Computed properties of B5AlN5P (P3m1)

This crystal was derived from Ga5AlN5P (P3m1; itself made from GaN by substitution) by replacing Ga by B.

We optimised the atoms and lattice with plane-wave PBEsol in VASP, keeping the symmetry. For comparison we relaxed it with the machine-learned potential MACE-MPA-0 and LDA (GPAW).

Computing times, on virtual CPUs of a shared server
Method | k-points | One run
PBEsol (VASP) | 13×13×2 | not given
LDA (GPAW) | 13×13×2 | 3 min on 2 CPUs
r2SCAN (VASP) | 13×13×2 | not given
MACE-MPA-0 | n/a | under 1 s on 1 CPU
One run is the wall time to compute the 12-atom cell from scratch, at fixed geometry with those k-points, plus any analysis of its bands, orbitals and charges, which differs between methods.

The density of states is a broadened average over interpolated bands, and can be 20% or more from the value at the Fermi level itself. The formation energy's elemental references include orthorhombic P.

Property | Method and value
Formation energy (eV/atom) | PBEsol gives −0.817, MACE-MPA-0 gives −0.716, LDA gives −0.957
Volume per atom (Å³) | PBEsol gives 7.52, MACE-MPA-0 gives 7.58, LDA gives 7.36
Bulk modulus (GPa) | MACE-MPA-0 gives 277
Density of states within 0.4 eV of E_F (states/eV per atom) | PBEsol gives 0.04, LDA gives 0.04

It has no band gap in PBEsol, and the states at the Fermi level are mainly B p and P p. Local-orbital LDA in the program SIESTA disagrees on the formation energy, giving −1.201 eV/atom.

At 0 K, MACE-MPA-0 finds no imaginary vibration at the zone centre.

data_B5AlN5P
_symmetry_space_group_name_H-M 'P3m1'
_symmetry_Int_Tables_number 156
_cell_length_a 2.748
_cell_length_b 2.748
_cell_length_c 13.795
_cell_angle_alpha 90
_cell_angle_beta 90
_cell_angle_gamma 120
loop_
_atom_site_label
_atom_site_fract_x
_atom_site_fract_y
_atom_site_fract_z
N1 0.3333 0.6667 0.3072
N2 0 0 0.1132
N3 0.3333 0.6667 0.6094
N4 0 0 0.4581
N5 0.3333 0.6667 0.9646
Al1 0.3333 0.6667 0.1692
P1 0 0 0.7887
B1 0 0 0.3444
B2 0.3333 0.6667 0.4957
B3 0 0 0.646
B4 0.3333 0.6667 0.8514
B5 0 0 0.0023